Relaxed structures: InGaNAs

In InGaNAs, every Ga atom was replaced by B or Al. Each began in the structure of InGaNAs, and the atoms and the lattice relaxed within its symmetry.

InAlNAs (P3m1), held on the lattice of InGaNAs, relaxed in PBE (VASP):
{"group": "P3m1", "cell": {"a": 3.807, "c": 6.27}, "sites": [["Al", "1b", "1/3", "2/3", 0.949], ["As", "1a", 0, 0, 0.1124], ["In", "1a", 0, 0, 0.5405], ["N", "1b", "1/3", "2/3", 0.6472]]}
